Relaxed structures: Rb3NbO8

In Rb3NbO8, every Rb atom was replaced by K or Cs. Each began in the structure of Rb3NbO8, and the atoms and the lattice relaxed within its symmetry.

Rb3NbO8 (I-42m), relaxed in revTPSS (VASP):
{"group": "I-42m", "cell": {"a": 7.176, "c": 8.131}, "sites": [["Nb", "2a", 0, 0, 0], ["O", "8i", 0.1365, 0.1365, 0.1841], ["O", "8i", 0.2054, 0.2054, 0.0193], ["Rb", "2b", 0, 0, 0.5], ["Rb", "4d", 0, 0.5, 0.25]]}

Rb3NbO8 (I-42m), relaxed in vdW-DF-cx (SIESTA):
{"group": "I-42m", "cell": {"a": 7.089, "c": 7.948}, "sites": [["Nb", "2a", 0, 0, 0], ["O", "8i", 0.1362, 0.1362, 0.1868], ["O", "8i", 0.2057, 0.2057, 0.0189], ["Rb", "2b", 0, 0, 0.5], ["Rb", "4d", 0, 0.5, 0.25]]}

K3NbO8 (I-42m), relaxed in revTPSS (VASP):
{"group": "I-42m", "cell": {"a": 6.899, "c": 7.96}, "sites": [["K", "2b", 0, 0, 0.5], ["K", "4d", 0, 0.5, 0.25], ["Nb", "2a", 0, 0, 0], ["O", "8i", 0.1418, 0.1418, 0.1882], ["O", "8i", 0.2132, 0.2132, 0.0197]]}

K3NbO8 (I-42m), relaxed in vdW-DF-cx (SIESTA):
{"group": "I-42m", "cell": {"a": 6.826, "c": 7.778}, "sites": [["K", "2b", 0, 0, 0.5], ["K", "4d", 0, 0.5, 0.25], ["Nb", "2a", 0, 0, 0], ["O", "8i", 0.141, 0.141, 0.1915], ["O", "8i", 0.2133, 0.2133, 0.02]]}

Cs3NbO8 (I-42m), relaxed in revTPSS (VASP):
{"group": "I-42m", "cell": {"a": 7.499, "c": 8.361}, "sites": [["Cs", "2b", 0, 0, 0.5], ["Cs", "4d", 0, 0.5, 0.25], ["Nb", "2a", 0, 0, 0], ["O", "8i", 0.1309, 0.1309, 0.1788], ["O", "8i", 0.1967, 0.1967, 0.0186]]}

Cs3NbO8 (I-42m), relaxed in vdW-DF-cx (SIESTA):
{"group": "I-42m", "cell": {"a": 7.378, "c": 8.154}, "sites": [["Cs", "2b", 0, 0, 0.5], ["Cs", "4d", 0, 0.5, 0.25], ["Nb", "2a", 0, 0, 0], ["O", "8i", 0.1315, 0.1315, 0.1816], ["O", "8i", 0.1979, 0.1979, 0.0178]]}

K3NbO8 (I-42m), held on the lattice of Rb3NbO8, relaxed in PBE (VASP):
{"group": "I-42m", "cell": {"a": 7.182, "c": 8.264}, "sites": [["K", "2b", 0, 0, 0.5], ["K", "4d", 0, 0.5, 0.25], ["Nb", "2a", 0, 0, 0], ["O", "8i", 0.1355, 0.1355, 0.1809], ["O", "8i", 0.2041, 0.2041, 0.0193]]}

K3NbO8 (I-42m), held on the lattice of Rb3NbO8, relaxed in revTPSS (VASP):
{"group": "I-42m", "cell": {"a": 7.175, "c": 8.131}, "sites": [["K", "2b", 0, 0, 0.5], ["K", "4d", 0, 0.5, 0.25], ["Nb", "2a", 0, 0, 0], ["O", "8i", 0.1378, 0.1378, 0.1843], ["O", "8i", 0.2058, 0.2058, 0.0187]]}

K3NbO8 (I-42m), held on the lattice of Rb3NbO8, relaxed in vdW-DF-cx (SIESTA):
{"group": "I-42m", "cell": {"a": 7.089, "c": 7.948}, "sites": [["K", "2b", 0, 0, 0.5], ["K", "4d", 0, 0.5, 0.25], ["Nb", "2a", 0, 0, 0], ["O", "8i", 0.1371, 0.1371, 0.1877], ["O", "8i", 0.2062, 0.2062, 0.0192]]}
